Relaxed structures from a DFT study of Rh on Mg's site in MgO (Fm-3m)

They can include metastable forms and reference structures, such as a clean host or a free molecule. Learned potentials proposed many of the starting structures, and made any amorphous part.

A periodic cell (Mg79O80Rh, charge -1, atomic moments summing to 2 μB), relaxed in r2SCAN:
160
Lattice="-4.204 8.408 8.408 -8.408 8.408 -4.204 -4.204 -8.408 8.408" pbc="T T T"
O -4.204 4.204 -2.102
Mg -8.409 6.323 -2.121
O -6.307 6.306 -2.102
O -8.41 8.408 -1.92
Rh 0 0 0
O -4.224 2.118 -0.003
Mg -2.083 2.085 -0.001
Mg -8.411 4.205 0.001
O -6.308 4.207 0
Mg -4.205 4.204 -0.003
Mg -10.506 6.31 -0.002
O -8.411 6.291 0.02
Mg -6.314 6.31 -0.002
Mg -8.412 8.408 0.045
Mg -10.506 10.506 -0.002
Mg -6.306 0 2.102
O -4.224 0 2.114
Mg -2.085 0 2.081
O -10.51 2.102 2.103
Mg -8.41 2.098 2.11
O -6.306 2.105 2.102
Mg -4.202 2.098 2.094
O -2.101 2.102 2.1
Mg -10.514 4.203 2.107
O -8.408 4.201 2.104
Mg -6.306 4.204 2.102
O -4.204 4.201 2.1
O -10.51 6.309 2.105
Mg -8.408 6.298 2.107
O -6.306 6.304 2.102
Mg -10.517 8.408 2.104
O -8.413 8.408 2.109
Mg -6.306 8.408 2.102
O -10.51 10.507 2.105
Mg -8.408 10.518 2.107
Mg -10.514 12.613 2.107
O -2.102 -4.204 4.204
Mg -6.301 -2.11 4.204
O -4.204 -2.101 4.199
O -10.328 0 4.206
Mg -8.363 0 4.208
O -6.299 0 4.209
Mg -4.203 0 4.199
O -2.12 0 4.222
Mg -10.529 2.085 4.205
O -8.388 2.117 4.207
Mg -6.301 2.11 4.204
O -4.204 2.102 4.199
O -10.494 4.225 4.205
Mg -8.406 4.203 4.207
O -6.303 4.207 4.204
Mg -4.201 4.205 4.203
O -2.102 4.204 4.204
Mg -10.502 6.309 4.205
O -8.402 6.307 4.204
Mg -6.297 6.31 4.206
O -4.201 6.291 4.184
O -10.512 8.408 4.199
Mg -8.402 8.408 4.205
O -6.317 8.408 4.184
Mg -10.502 10.507 4.205
O -8.402 10.51 4.204
O -10.494 12.591 4.205
Mg -6.301 -4.205 6.31
O -4.203 -4.183 6.29
Mg -8.41 -2.098 6.302
O -6.303 -2.099 6.306
Mg -4.202 -2.099 6.298
Mg -10.531 0 6.289
O -8.39 0 6.324
Mg -6.304 0 6.313
O -4.209 0 6.308
Mg -12.613 2.085 6.287
O -10.511 2.102 6.306
Mg -8.41 2.098 6.302
O -6.303 2.1 6.306
Mg -4.203 2.099 6.298
O -12.613 4.225 6.322
Mg -10.515 4.203 6.301
O -8.408 4.204 6.306
Mg -6.301 4.205 6.311
O -4.203 4.183 6.29
Mg -12.613 6.309 6.314
O -10.513 6.309 6.306
Mg -8.406 6.31 6.31
O -6.304 6.306 6.307
Mg -4.203 6.323 6.325
O -12.607 8.408 6.304
Mg -10.511 8.408 6.3
O -8.425 8.408 6.288
Mg -6.285 8.408 6.323
Mg -12.613 10.507 6.314
O -10.513 10.507 6.306
Mg -8.406 10.506 6.31
O -12.613 12.591 6.322
Mg -10.515 12.613 6.302
O -4.204 -6.122 8.408
O -6.322 -4.183 8.407
Mg -4.204 -4.156 8.408
O -8.413 -2.101 8.408
Mg -6.314 -2.099 8.407
O -4.204 -2.09 8.408
O -10.498 0 8.428
Mg -8.414 0 8.407
O -6.304 0 8.413
Mg -4.204 0 8.408
O -12.615 2.117 8.428
Mg -10.518 2.098 8.406
O -8.413 2.101 8.408
Mg -6.314 2.099 8.407
O -4.204 2.09 8.408
Mg -12.615 4.203 8.409
O -10.512 4.201 8.408
Mg -8.409 4.205 8.405
O -6.322 4.183 8.407
Mg -4.204 4.156 8.408
O -4.204 6.122 8.408
O -12.612 6.307 8.413
Mg -10.514 6.298 8.408
O -8.428 6.291 8.405
Mg -6.287 6.323 8.407
O -14.695 8.408 8.39
Mg -12.613 8.408 8.414
O -10.517 8.408 8.403
Mg -8.453 8.408 8.404
O -6.488 8.408 8.406
O -12.612 10.51 8.413
Mg -10.514 10.518 8.408
Mg -6.301 -4.205 10.505
Mg -8.408 -2.11 10.506
O -6.305 -2.099 10.507
O -8.403 0 10.503
Mg -6.299 0 10.508
O -10.51 2.104 10.51
Mg -8.408 2.11 10.505
O -6.305 2.1 10.507
O -12.612 4.207 10.512
Mg -10.51 4.204 10.51
O -8.408 4.207 10.508
Mg -6.301 4.205 10.505
O -14.714 6.306 10.512
Mg -12.614 6.31 10.518
O -10.51 6.304 10.51
Mg -8.406 6.31 10.502
O -6.306 6.306 10.509
Mg -14.731 8.408 10.531
O -12.592 8.408 10.498
Mg -6.31 -2.098 12.614
Mg -8.404 0 12.567
Mg -10.502 2.098 12.614
O -8.405 2.117 12.592
Mg -6.31 2.098 12.614
Mg -12.61 4.205 12.615
O -10.507 4.201 12.612
Mg -8.405 4.203 12.611
Mg -14.732 6.323 12.613
O -12.592 6.29 12.615
O -8.405 0 14.532
O -10.508 2.102 14.715
Mg -8.407 2.085 14.733

A periodic cell (Mg79O80Rh, atomic moments summing to 1 μB), relaxed in r2SCAN:
160
Lattice="-4.204 8.408 8.408 -8.408 8.408 -4.204 -4.204 -8.408 8.408" pbc="T T T"
O -4.204 4.204 -2.102
Mg -8.408 6.279 -2.122
O -6.313 6.303 -2.109
O -8.408 8.408 -2.068
Rh 0 0 0
O -4.201 2.103 0
Mg -2.082 2.128 -0.001
Mg -8.409 4.199 0.002
O -6.306 4.203 0
Mg -4.206 4.209 -0.001
Mg -10.505 6.305 -0.005
O -8.407 6.304 -0.003
Mg -6.311 6.305 -0.003
O -10.505 8.408 -0.004
Mg -8.408 8.408 0.015
Mg -10.505 10.511 -0.005
Mg -6.306 0 2.102
O -4.202 0 2.096
Mg -2.103 0 2.102
O -10.516 2.104 2.109
Mg -8.411 2.103 2.106
O -6.305 2.102 2.102
Mg -4.2 2.103 2.097
O -2.095 2.105 2.094
Mg -10.512 4.216 2.103
O -8.408 4.205 2.102
Mg -6.306 4.204 2.102
O -4.204 4.205 2.101
O -10.506 6.315 2.099
Mg -8.406 6.305 2.103
O -6.306 6.306 2.101
Mg -10.508 8.408 2.1
O -8.405 8.408 2.103
Mg -6.306 8.408 2.102
O -10.506 10.5 2.099
Mg -8.405 10.511 2.103
Mg -10.511 12.6 2.103
O -2.102 -4.204 4.204
Mg -6.305 -2.103 4.201
O -4.201 -2.096 4.195
O -10.477 0 4.204
Mg -8.392 0 4.203
O -6.303 0 4.201
Mg -4.201 0 4.197
Mg -10.53 2.129 4.204
O -8.411 2.103 4.203
Mg -6.305 2.103 4.202
O -4.201 2.096 4.195
O -10.494 4.233 4.204
Mg -8.405 4.209 4.205
O -6.306 4.203 4.203
Mg -4.203 4.199 4.201
O -2.102 4.204 4.204
Mg -10.5 6.316 4.205
O -8.399 6.312 4.207
Mg -6.301 6.305 4.206
O -4.205 6.304 4.206
O -10.504 8.408 4.205
Mg -8.401 8.408 4.206
O -6.301 8.408 4.206
Mg -10.5 10.5 4.205
O -8.399 10.504 4.207
O -10.494 12.583 4.204
Mg -6.304 -4.192 6.307
O -4.204 -4.175 6.289
Mg -8.412 -2.103 6.301
O -6.309 -2.093 6.301
Mg -4.203 -2.092 6.296
Mg -10.511 0 6.307
O -8.412 0 6.301
Mg -6.308 -0.001 6.303
O -4.203 0 6.3
Mg -12.612 2.128 6.286
O -10.517 2.104 6.299
Mg -8.412 2.102 6.301
O -6.309 2.092 6.301
Mg -4.202 2.092 6.296
O -12.612 4.232 6.322
Mg -10.512 4.216 6.304
O -8.408 4.204 6.306
Mg -6.304 4.191 6.307
O -4.204 4.175 6.29
Mg -12.613 6.316 6.316
O -10.507 6.315 6.31
Mg -8.403 6.305 6.31
O -6.298 6.303 6.312
Mg -4.203 6.28 6.325
O -12.613 8.408 6.311
Mg -10.508 8.408 6.308
O -8.404 8.408 6.31
Mg -6.306 8.408 6.305
Mg -12.613 10.499 6.316
O -10.507 10.501 6.31
Mg -8.403 10.511 6.31
O -12.612 12.583 6.322
Mg -10.512 12.6 6.304
O -4.204 -6.113 8.408
O -6.322 -4.175 8.407
Mg -4.204 -4.137 8.408
O -8.417 -2.097 8.404
Mg -6.316 -2.092 8.406
O -4.204 -2.082 8.408
O -10.515 0 8.406
Mg -8.415 0 8.405
O -6.311 0 8.407
Mg -4.204 0 8.408
O -12.611 2.104 8.405
Mg -10.515 2.103 8.405
O -8.417 2.096 8.405
Mg -6.316 2.092 8.406
O -4.204 2.082 8.408
Mg -4.204 4.137 8.408
Mg -12.613 4.209 8.41
O -10.51 4.205 8.408
Mg -8.41 4.199 8.407
O -6.322 4.175 8.407
O -4.204 6.113 8.408
O -12.615 6.312 8.416
Mg -10.511 6.305 8.41
O -8.405 6.305 8.408
Mg -6.286 6.28 8.407
Mg -12.614 8.408 8.415
O -10.512 8.408 8.411
Mg -8.424 8.408 8.408
O -6.338 8.408 8.407
O -12.615 10.504 8.416
Mg -10.511 10.511 8.41
Mg -6.304 -4.192 10.508
Mg -8.41 -2.103 10.508
O -6.31 -2.092 10.512
O -8.411 0 10.508
Mg -6.308 0 10.511
O -10.51 2.102 10.51
Mg -8.41 2.103 10.508
O -6.31 2.093 10.512
O -12.612 4.203 10.51
Mg -10.51 4.204 10.509
O -8.408 4.203 10.509
Mg -6.304 4.192 10.508
O -14.72 6.303 10.517
Mg -12.615 6.305 10.514
O -10.51 6.306 10.51
Mg -8.405 6.305 10.505
O -6.299 6.304 10.502
Mg -14.714 8.407 10.51
O -12.614 8.408 10.515
Mg -6.311 -2.103 12.616
Mg -8.408 0 12.596
O -6.31 0 12.615
Mg -10.505 2.103 12.615
O -8.409 2.103 12.614
Mg -6.311 2.103 12.616
Mg -12.609 4.199 12.613
O -10.51 4.205 12.611
Mg -8.407 4.209 12.609
Mg -14.734 6.279 12.612
O -12.615 6.304 12.611
O -8.408 0 14.68
O -10.502 2.104 14.72
Mg -8.407 2.129 14.733

A periodic cell (Mg79O80Rh, charge +2, atomic moments summing to 1 μB), relaxed in r2SCAN:
160
Lattice="-4.204 8.408 8.408 -8.408 8.408 -4.204 -4.204 -8.408 8.408" pbc="T T T"
O -8.408 8.408 -2.193
O -4.204 4.204 -2.102
Mg -8.409 6.261 -2.058
O -6.324 6.319 -2.116
Rh -0.002 0 -0.001
O -4.203 2.093 0
Mg -2.145 2.129 -0.001
Mg -8.409 4.197 0.008
O -6.311 4.207 -0.004
Mg -4.211 4.21 -0.001
O -8.408 6.322 -0.007
Mg -6.302 6.303 0.006
O -10.493 8.408 -0.009
Mg -8.409 8.408 0.067
Mg -6.306 0 2.102
O -4.199 0 2.09
Mg -2.144 0 2.128
O -10.527 2.09 2.115
Mg -8.399 2.106 2.099
O -6.306 2.102 2.102
Mg -4.213 2.106 2.104
O -2.085 2.09 2.088
Mg -10.505 4.212 2.101
O -8.411 4.204 2.105
Mg -6.306 4.205 2.102
O -4.201 4.204 2.098
O -10.508 6.306 2.102
Mg -8.408 6.304 2.112
O -6.306 6.309 2.102
Mg -10.512 8.408 2.113
O -8.405 8.408 2.116
Mg -6.306 8.408 2.102
O -10.508 10.51 2.102
Mg -8.408 10.513 2.112
Mg -10.505 12.605 2.101
O -2.102 -4.204 4.204
Mg -6.297 -2.104 4.204
O -4.196 -2.102 4.201
Mg -2.106 -2.104 4.211
O -10.544 0 4.203
Mg -8.35 0 4.204
O -6.294 0 4.201
Mg -4.206 0 4.209
Mg -10.467 2.129 4.204
O -8.409 2.093 4.204
Mg -6.297 2.105 4.204
O -4.196 2.102 4.201
Mg -2.106 2.104 4.211
O -10.525 4.195 4.205
Mg -8.401 4.21 4.205
O -6.301 4.207 4.207
Mg -4.203 4.197 4.195
O -2.102 4.204 4.204
Mg -10.508 6.314 4.205
O -8.405 6.307 4.212
Mg -6.31 6.303 4.197
O -4.204 6.322 4.211
O -10.508 8.408 4.21
Mg -8.415 8.408 4.205
O -6.289 8.408 4.217
Mg -10.508 10.502 4.205
O -8.405 10.51 4.212
O -10.525 12.622 4.205
Mg -6.309 -4.196 6.303
O -4.202 -4.212 6.321
Mg -8.398 -2.105 6.307
O -6.303 -2.103 6.305
Mg -4.202 -2.092 6.304
Mg -10.467 0 6.33
O -8.409 0 6.293
Mg -6.295 0 6.307
O -4.197 0 6.302
O -10.528 2.09 6.292
Mg -8.398 2.105 6.307
O -6.303 2.103 6.305
Mg -4.202 2.093 6.304
O -12.614 4.196 6.29
Mg -10.507 4.212 6.308
O -8.408 4.204 6.306
Mg -6.309 4.197 6.303
O -4.202 4.212 6.322
Mg -12.614 6.316 6.307
O -10.513 6.305 6.306
Mg -8.418 6.303 6.304
O -6.288 6.319 6.319
Mg -4.203 6.261 6.261
O -12.619 8.408 6.309
Mg -10.521 8.408 6.304
O -8.407 8.408 6.318
Mg -6.349 8.408 6.282
Mg -12.614 10.501 6.307
O -10.513 10.511 6.306
Mg -8.418 10.513 6.304
O -12.614 12.62 6.29
Mg -10.507 12.605 6.308
Mg -12.613 2.147 6.35
O -4.204 -6.396 8.408
O -6.291 -4.213 8.406
Mg -4.204 -4.135 8.408
O -8.411 -2.101 8.399
Mg -6.308 -2.094 8.406
O -4.204 -2.09 8.408
O -10.527 0 8.395
Mg -8.401 0 8.407
O -6.308 0 8.401
Mg -4.204 0 8.408
O -12.612 2.086 8.401
Mg -10.506 2.105 8.414
O -8.411 2.102 8.399
Mg -6.308 2.094 8.406
O -4.204 2.091 8.408
Mg -4.204 4.136 8.408
Mg -12.613 4.212 8.416
O -10.516 4.201 8.404
Mg -8.415 4.199 8.407
O -6.291 4.214 8.406
O -12.62 6.306 8.41
Mg -10.519 6.304 8.407
O -8.407 6.316 8.408
Mg -6.349 6.28 8.407
O -4.204 6.397 8.408
Mg -12.61 8.408 8.403
O -10.523 8.408 8.41
Mg -8.467 8.408 8.407
O -6.274 8.408 8.408
O -12.62 10.51 8.41
Mg -10.519 10.513 8.407
Mg -6.311 -4.196 10.51
Mg -8.408 -2.104 10.499
O -6.308 -2.102 10.509
O -8.411 0 10.495
Mg -6.304 0 10.498
O -10.51 2.1 10.509
Mg -8.408 2.105 10.499
O -6.308 2.102 10.509
O -12.615 4.205 10.513
Mg -10.51 4.204 10.51
O -8.405 4.205 10.506
Mg -6.311 4.196 10.51
O -14.731 6.318 10.523
Mg -12.603 6.302 10.507
O -10.51 6.306 10.51
Mg -8.417 6.302 10.512
O -6.289 6.318 10.496
Mg -14.672 8.408 10.483
O -12.617 8.408 10.522
Mg -8.407 0 12.544
Mg -6.302 -2.104 12.605
O -6.323 0 12.621
Mg -10.514 2.105 12.605
O -8.408 2.086 12.619
Mg -6.303 2.104 12.605
Mg -12.605 4.199 12.613
O -10.505 4.201 12.615
Mg -8.407 4.212 12.603
Mg -14.671 6.28 12.612
O -12.613 6.316 12.612
O -10.492 2.09 14.727
Mg -8.407 2.147 14.669
O -8.408 0 14.804

A periodic cell (Mg38O39Rh, charge +3, net moment 2 μB), relaxed in HSE06:
78
Lattice="-6.306 4.204 6.306 -6.306 -6.306 4.204 6.306 4.204 6.306" pbc="T T T"
O 0 0 1.981
O -2.085 -2.091 2.079
Mg -2.147 0 2.14
Mg -4.134 -4.161 4.197
O -4.223 -2.112 4.199
Mg -2.103 -2.097 4.197
Mg -4.199 0.004 4.203
O -2.089 -0.001 4.196
O -4.219 2.114 4.219
Mg -2.099 2.1 4.203
O 0.001 2.081 4.199
Mg 2.101 2.1 4.203
Mg 0.001 0.006 4.27
O -4.219 -4.22 6.282
O -6.305 -2.132 6.276
Mg -4.198 -2.11 6.298
O -2.089 -2.105 6.304
Mg -6.305 -0.089 6.309
O -4.224 0.006 6.302
Mg -2.104 -0.008 6.304
O 0.001 -0.021 6.317
Mg -4.133 2.055 6.304
O -2.099 2.112 6.307
Mg 0.001 2.101 6.304
O 2.102 2.112 6.307
O -6.306 2.292 6.302
Rh -6.304 4.202 6.304
Mg -6.305 -4.168 6.366
Mg 0.001 0.041 8.341
O -8.409 -2.108 8.413
Mg -6.305 -2.107 8.406
O -4.202 -2.108 8.413
Mg -2.147 -2.105 8.36
Mg -8.403 -0.005 8.402
O -6.304 0.008 8.376
Mg -4.205 -0.005 8.402
O -2.084 -0.015 8.422
O -4.22 2.113 8.386
Mg -2.098 2.103 8.405
O 0.001 2.091 8.431
Mg 2.099 2.104 8.405
Mg -4.158 4.203 8.446
O -2.103 4.206 8.393
Mg 0.001 4.205 8.401
O 2.104 4.206 8.393
Mg -6.305 2.057 8.466
Mg 0.001 6.266 10.44
O -10.626 -2.104 10.505
Mg -8.334 -2.104 10.505
O -6.304 -2.104 10.505
Mg -4.274 -2.104 10.505
O -1.982 -2.104 10.505
O 0.001 -0.194 10.504
O -8.406 -0.013 10.5
Mg -6.306 -0.003 10.504
O -4.205 -0.014 10.5
Mg -2.171 0.043 10.503
O -6.304 2.119 10.492
Mg -4.199 2.107 10.504
O -2.08 2.092 10.505
Mg 0.001 2.187 10.497
O -4.215 4.204 10.503
Mg -2.105 4.208 10.509
O 0.001 4.231 10.531
O -2.085 6.318 10.525
Mg -6.305 2.093 12.54
Mg -8.405 -0.002 12.604
O -6.305 0.018 12.608
Mg -4.205 -0.002 12.604
O -2.085 -0.015 12.588
O -4.215 2.099 12.611
Mg -2.105 2.094 12.604
Mg -4.2 4.195 12.61
O -2.081 4.211 12.608
Mg -2.171 6.26 12.61
Mg -4.158 2.099 14.666
O -4.219 4.189 14.728
O -6.305 2.098 14.829

A periodic cell (Mg38O39Rh, charge +2, net moment 1 μB), relaxed in HSE06:
78
Lattice="-6.306 4.204 6.306 -6.306 -6.306 4.204 6.306 4.204 6.306" pbc="T T T"
O 0.001 -0.003 1.984
O -2.091 -2.095 2.088
Mg -2.141 -0.001 2.121
Mg -4.163 -4.183 4.199
O -4.215 -2.111 4.201
Mg -2.104 -2.102 4.197
Mg -4.199 0.001 4.202
O -2.088 -0.003 4.193
O -4.213 2.11 4.209
Mg -2.1 2.098 4.201
O 0.001 2.078 4.194
Mg 2.101 2.098 4.201
Mg 0.001 0 4.257
Mg -6.305 -4.172 6.342
O -4.213 -4.216 6.293
O -6.305 -2.125 6.285
Mg -4.2 -2.107 6.3
O -2.088 -2.103 6.309
Mg -6.305 -0.059 6.304
O -4.216 0.005 6.3
Mg -2.104 -0.004 6.304
O 0.001 -0.018 6.324
Mg -4.163 2.077 6.302
O -2.1 2.107 6.305
Mg 0.001 2.103 6.304
O 2.102 2.106 6.305
O -6.305 2.214 6.3
O -4.263 4.202 6.303
Mg 2.057 4.202 6.302
O 4.263 4.202 6.303
O -8.406 -2.107 8.41
Mg -6.305 -2.107 8.406
O -4.204 -2.107 8.41
Mg -2.14 -2.104 8.381
Mg -8.405 -0.003 8.401
O -6.305 0.003 8.382
Mg -4.204 -0.003 8.401
O -2.091 -0.011 8.413
Mg 0.001 0.038 8.371
Mg -6.305 2.059 8.437
O -4.214 2.109 8.394
Mg -2.1 2.102 8.406
O 0.001 2.094 8.425
Mg 2.101 2.102 8.406
Mg -4.162 4.203 8.427
O -2.1 4.205 8.397
Mg 0.001 4.204 8.401
O 2.102 4.206 8.397
Mg -8.362 -2.104 10.506
O -6.306 -2.104 10.506
Rh -0.003 -2.102 10.5
O 0.002 -0.114 10.508
O -8.406 -0.009 10.502
Mg -6.305 -0.005 10.503
O -4.204 -0.009 10.502
Mg -2.141 0.021 10.505
O -6.305 2.116 10.483
Mg -4.199 2.102 10.503
O -2.088 2.093 10.507
Mg 0.001 2.158 10.503
O -4.216 4.201 10.499
Mg -2.104 4.205 10.508
O 0.001 4.224 10.522
O -2.091 6.314 10.514
Mg 0.001 6.271 10.465
Mg -6.305 2.098 12.549
Mg -8.405 0 12.606
O -6.305 0.019 12.613
Mg -4.204 0 12.606
O -2.09 -0.011 12.598
O -4.215 2.101 12.615
Mg -2.104 2.097 12.606
Mg -4.199 4.2 12.61
O -2.088 4.209 12.606
Mg -2.141 6.281 12.608
Mg -4.163 2.1 14.687
O -4.213 4.194 14.719
O -6.304 2.101 14.821

A periodic cell (Mg38O39Rh, charge +1), relaxed in HSE06:
78
Lattice="-6.306 4.204 6.306 -6.306 -6.306 4.204 6.306 4.204 6.306" pbc="T T T"
O -2.096 -2.099 2.092
Mg -2.117 -0.002 2.113
O 0.001 -0.004 2.062
Mg -4.187 -4.191 4.199
O -4.209 -2.106 4.2
Mg -2.102 -2.104 4.198
Mg -4.202 0 4.2
O -2.095 -0.002 4.197
Mg 0.001 -0.002 4.227
O -4.208 2.106 4.204
Mg -2.1 2.099 4.201
O 0.001 2.09 4.199
Mg 2.103 2.099 4.201
Mg -6.305 -4.195 6.319
O -4.208 -4.211 6.296
O -6.305 -2.115 6.296
Mg -4.202 -2.105 6.301
O -2.095 -2.104 6.304
Mg -6.305 -0.031 6.303
O -4.209 0.001 6.301
Mg -2.102 -0.002 6.303
O 0.001 -0.007 6.312
O -6.305 2.134 6.3
Mg -4.187 2.085 6.301
O -2.104 2.106 6.304
Mg 0.001 2.101 6.305
O 2.106 2.106 6.304
O -4.239 4.202 6.303
Mg -2.073 4.202 6.302
O 0.001 4.202 6.302
Mg 2.075 4.202 6.302
O 4.241 4.202 6.303
O -8.41 -2.106 8.41
Mg -6.305 -2.107 8.405
O -4.2 -2.106 8.41
Mg -2.116 -2.104 8.389
Mg -8.407 -0.003 8.403
O -6.305 -0.001 8.393
Mg -4.204 -0.003 8.403
O -2.096 -0.007 8.409
Mg 0.001 0.014 8.393
Mg -6.305 2.083 8.414
O -4.208 2.105 8.398
Mg -2.1 2.102 8.405
O 0.001 2.099 8.415
Mg 2.103 2.102 8.405
Mg -4.187 4.202 8.419
O -2.104 4.205 8.398
Mg 0.001 4.205 8.403
O 2.106 4.205 8.398
O -8.41 -0.008 10.503
Mg -6.305 -0.003 10.503
O -4.2 -0.008 10.503
Mg -2.116 0.013 10.505
O 0.001 -0.035 10.508
O -6.305 2.105 10.494
Mg -4.202 2.1 10.504
O -2.095 2.098 10.507
Mg 0.001 2.13 10.505
O -4.209 4.202 10.503
Mg -2.102 4.204 10.507
O 0.001 4.214 10.512
O -2.096 6.31 10.51
Mg 0.001 6.294 10.489
Mg -8.406 -0.001 12.606
O -6.305 0.008 12.609
Mg -4.204 -0.001 12.606
O -2.096 -0.007 12.602
Mg -6.305 2.099 12.578
O -4.209 2.1 12.61
Mg -2.102 2.098 12.607
Mg -4.201 4.202 12.609
O -2.095 4.204 12.607
Mg -2.117 6.289 12.607
O -6.305 2.102 14.741
Mg -4.187 2.1 14.695
O -4.208 4.197 14.715
Rh -6.306 2.102 16.801

A periodic cell (Mg38O39Rh, net moment 1 μB), relaxed in HSE06:
78
Lattice="-6.306 4.204 6.306 -6.306 -6.306 4.204 6.306 4.204 6.306" pbc="T T T"
O -2.094 -2.1 2.087
Mg -2.1 0.003 2.093
O 0.002 0.001 2.114
Mg -4.22 -4.182 4.194
O -4.182 -2.081 4.191
Mg -2.096 -2.1 4.192
Mg -4.194 0.001 4.197
O -2.092 0.005 4.193
Mg 0.002 0.004 4.21
O -4.205 2.103 4.199
Mg -2.098 2.103 4.198
O 0.002 2.103 4.195
Mg 2.103 2.103 4.198
Mg -6.304 -4.185 6.279
O -4.205 -4.203 6.294
O -6.304 -2.095 6.313
Mg -4.194 -2.102 6.295
O -2.092 -2.106 6.3
Mg -6.304 -0.052 6.306
O -4.183 -0.019 6.301
Mg -2.096 -0.001 6.301
O 0.002 0.001 6.304
O -6.304 1.926 6.296
Mg -4.22 2.081 6.298
O -2.105 2.103 6.298
Mg 0.002 2.103 6.299
O 2.109 2.103 6.298
O -8.413 -2.107 8.403
Mg -6.304 -2.106 8.404
O -4.196 -2.107 8.403
Mg -2.1 -2.103 8.399
Mg -8.407 -0.006 8.402
O -6.303 -0.02 8.417
Mg -4.2 -0.006 8.402
O -2.094 0 8.405
Mg 0.003 0.022 8.42
Mg -6.304 2.082 8.378
O -4.208 2.104 8.393
Mg -2.102 2.11 8.396
O 0.002 2.124 8.381
Mg 2.106 2.11 8.396
Mg -4.203 4.207 8.399
O -2.107 4.211 8.395
Mg 0.002 4.21 8.394
O 2.11 4.21 8.395
O -10.491 -2.101 10.501
Mg -8.395 -2.101 10.501
O -6.303 -2.101 10.501
Mg -4.212 -2.101 10.501
O -2.116 -2.101 10.501
O -8.411 0.001 10.5
Mg -6.304 0 10.499
O -4.198 0.001 10.5
Mg -2.082 0.022 10.5
O 0.002 0.177 10.502
O -6.304 2.103 10.494
Mg -4.205 2.105 10.498
O -2.119 2.122 10.498
Mg 0.002 2.155 10.492
O -4.21 4.209 10.499
Mg -2.107 4.205 10.503
O 0.002 4.199 10.486
O -2.097 6.306 10.505
Mg 0.002 6.288 10.519
Mg -8.404 0.001 12.6
O -6.303 0 12.603
Mg -4.203 0.001 12.6
O -2.096 0.001 12.599
Mg -6.304 2.1 12.589
O -4.21 2.098 12.605
Mg -2.107 2.103 12.602
Mg -4.206 4.203 12.607
O -2.119 4.185 12.607
Mg -2.082 6.285 12.604
O -6.304 2.102 14.684
Mg -4.203 2.101 14.705
O -4.207 4.204 14.711
Rh -6.304 2.103 16.807

A periodic cell (Mg38O39Rh, charge -1, net moment 2 μB), relaxed in HSE06:
78
Lattice="-6.306 4.204 6.306 -6.306 -6.306 4.204 6.306 4.204 6.306" pbc="T T T"
O -2.101 -2.101 2.094
Mg -2.086 0 2.08
O 0.001 -0.001 2.272
Mg -4.219 -4.223 4.197
O -4.189 -2.091 4.194
Mg -2.104 -2.098 4.194
Mg -4.2 0.003 4.206
O -2.115 0.004 4.212
Mg 0.001 0.006 4.24
O -4.204 2.104 4.203
Mg -2.097 2.1 4.204
O 0.001 2.116 4.213
Mg 2.1 2.1 4.204
Mg -6.305 -4.226 6.282
O -4.203 -4.21 6.298
O -6.305 -2.099 6.308
Mg -4.2 -2.109 6.295
O -2.115 -2.109 6.289
Mg -6.305 -0.042 6.309
O -4.189 -0.015 6.307
Mg -2.104 -0.008 6.307
O 0.001 0.005 6.297
O -6.305 1.927 6.303
Mg -4.218 2.118 6.304
O -2.087 2.085 6.306
Mg 0.001 2.091 6.308
O 2.089 2.085 6.306
O -8.393 -2.109 8.388
Mg -6.305 -2.11 8.395
O -4.217 -2.109 8.388
Mg -2.086 -2.106 8.421
Mg -8.403 -0.007 8.403
O -6.305 -0.015 8.419
Mg -4.206 -0.007 8.403
O -2.1 -0.005 8.408
Mg 0.001 -0.022 8.423
Mg -6.305 2.12 8.384
O -4.204 2.103 8.399
Mg -2.098 2.105 8.404
O 0.001 2.114 8.388
Mg 2.099 2.105 8.404
Mg -4.218 4.204 8.386
O -2.087 4.207 8.419
Mg 0.001 4.208 8.412
O 2.089 4.207 8.419
O -10.333 -2.104 10.505
Mg -8.365 -2.104 10.506
O -6.305 -2.104 10.506
Mg -4.245 -2.104 10.506
O -2.276 -2.104 10.506
O -8.394 0.014 10.501
Mg -6.306 0.007 10.499
O -4.217 0.014 10.501
Mg -2.086 -0.02 10.503
O 0.001 0.171 10.504
O -6.304 2.093 10.51
Mg -4.199 2.106 10.5
O -2.114 2.113 10.5
Mg 0.001 2.14 10.498
O -4.19 4.208 10.518
Mg -2.104 4.207 10.512
O 0.001 4.198 10.499
O -2.1 6.308 10.509
Mg 0.001 6.324 10.525
Mg -8.403 -0.001 12.603
O -6.305 -0.018 12.594
Mg -4.206 -0.001 12.603
O -2.1 -0.006 12.604
Mg -6.305 2.093 12.567
O -4.19 2.095 12.595
Mg -2.104 2.095 12.601
Mg -4.2 4.196 12.613
O -2.114 4.189 12.613
Mg -2.086 6.322 12.61
O -6.305 2.099 14.535
Mg -4.218 2.098 14.727
O -4.203 4.199 14.714
Rh -6.305 2.1 16.812
